Pb4CdS3Se2 (I4mm)

The starting structure is that of PbS (Fm-3m), with 1/5 of the Pb replaced by Cd and 2/5 of the S replaced by Se in one ordered arrangement.

Method
r2SCAN: meta-GGA DFT (VASP), gave the structure
HSE06: hybrid DFT (VASP), at the r2SCAN geometry
PBEsol: plane-wave DFT (VASP), relaxed for itself

Computing times, on virtual CPUs of a shared Intel Xeon server
Method | k-points | One run
r2SCAN (VASP) | 8×8×8 | 4.9 min on 12 CPUs
PBEsol (VASP) | 8×8×8 | 3.8 min on 2 CPUs
revTPSS (VASP) | 8×8×8 | 9.3 min on 2 CPUs
mTASK (VASP) | 8×8×8 | 3.5 min on 4 CPUs
HSE06 (VASP) | 4×4×4 | 22 min on 16 CPUs
One run is the wall time to compute the 10-atom cell from scratch, at fixed geometry with those k-points, plus any analysis of its bands, orbitals and charges, which differs between methods.

Spin-orbit coupling is left out of the properties listed below, though the crystal holds Pb. The formation energy's elemental references include the S8 molecule.

Structure
The crystal is tetragonal, I4mm (No. 107), with a = 4.236 Å, c = 29.732 Å. Its sites are S 2a (0, 0, 0.3075), 2a (0, 0, 0.6977), 2a (0, 0, 0.1039); Se 2a (0, 0, 0.8997), 2a (0, 0, 0.4915); Cd 2a (0, 0, 0.3972); Pb 2a (0, 0, 0.9983), 2a (0, 0, 0.8024), 2a (0, 0, 0.2000), 2a (0, 0, 0.6018). Cd has 1 S at 2.67 and 5 Se at 2.80 to 3.00 Å.

Properties
Property | r2SCAN | HSE06 | PBEsol
Band gap (eV) | 0.51 | 0.78 | 0.06
Formation energy (eV/atom) | −0.657 | n/a | −0.518
Volume per atom (Å³) | 26.67 | n/a | 25.67
Harmonic-mean electron mass (m_e) | 0.208 | n/a | n/a
Harmonic-mean hole mass (m_e) | 0.25 | n/a | n/a

In r2SCAN the gap is indirect; the valence edge is mainly Se p and Pb s; the conduction edge is mainly Cd s and Pb p. mTASK in the program VASP disagrees on the band gap, giving 1.14 eV.

Stability
At 0 K, the machine-learned potential PET-OMat-S finds it unstable, with imaginary vibration at the zone centre (down to 29i cm⁻¹).